HfNbW2N4 (P3m1)

This crystal was derived from HfNbMo2N4 (P3m1; itself made from NbN by substitution) by replacing Mo by W.

r2SCAN: meta-GGA DFT (our DFT code), gave the structure
HSE06: hybrid DFT (our DFT code), at the r2SCAN geometry
PBEsol: plane-wave DFT (our DFT code), relaxed for itself

Computing times, on virtual CPUs of a shared AMD EPYC server
Method | k-points | One run
r2SCAN (our DFT code) | 15×15×4 | 80 s on 1 CPU
PBEsol (our DFT code) | 15×15×4 | 47 s on 1 CPU
r2SCAN+rVV10 (our DFT code) | 15×15×4 | 61 s on 1 CPU
HSE06 (our DFT code) | 12×12×3 | 85 s on 4 CPUs
RPA@r2SCAN (VASP) | n/a | not given
One run is the wall time to compute the 8-atom cell from scratch, at fixed geometry with those k-points, plus any analysis of its bands, orbitals and charges, which differs between methods. The RPA's time for a cell covers about twenty starts of its program, on the primitive cell and several k-meshes, which count as one run.

HSE06 tends to make a metal's bands too wide and its moments too large, so a GGA is often nearer to measurement. The density of states is a broadened average over interpolated bands, and can be 20% or more from the value at the Fermi level itself.

{"space_group": "P3m1 (No. 156)", "abc_angstrom": [2.953, 2.953, 11.248], "angles": [90, 90, 120], "sites": [["N", "1b", 0.3333, 0.6667, 0.2521], ["N", "1b", 0.3333, 0.6667, 0.0146], ["N", "1b", 0.3333, 0.6667, 0.7434], ["N", "1b", 0.3333, 0.6667, 0.4912], ["Nb", "1c", 0.6667, 0.3333, 0.624], ["W", "1a", 0, 0, 0.376], ["W", "1c", 0.6667, 0.3333, 0.1246], ["Hf", "1a", 0, 0, 0.8742]]}

At 0 K, PBEsol in the program VASP finds no imaginary vibration at the zone centre, though the machine-learned potential SevenNet-l3i5 finds it unstable, with imaginary vibration at the zone centre (down to 162i cm⁻¹). The RPA's numerical error is about 5 meV per atom in a crystal with a clear gap and 15 in one without, or at times three times that, so it doesn't resolve smaller differences. In RPA@r2SCAN (VASP), at the r2SCAN geometry, this crystal's formation energy from the elements is −0.656 eV/atom.

Property | Method and value
Formation energy (eV/atom) | r2SCAN gives −0.741, PBEsol gives −0.804
Volume per atom (Å³) | r2SCAN gives 10.62, PBEsol gives 10.44
Bulk modulus (GPa) | PBEsol gives 342
Density of states at E_F (states/eV per atom) | r2SCAN gives 0.46, HSE06 gives 0.38, PBEsol gives 0.45
Shear modulus (GPa) | PBEsol gives 137
Debye temperature from elasticity (K) | PBEsol gives 480

It has no band gap in r2SCAN. It has none in HSE06 either. LDA in the program VASP disagrees on the formation energy, giving −1.044 eV/atom.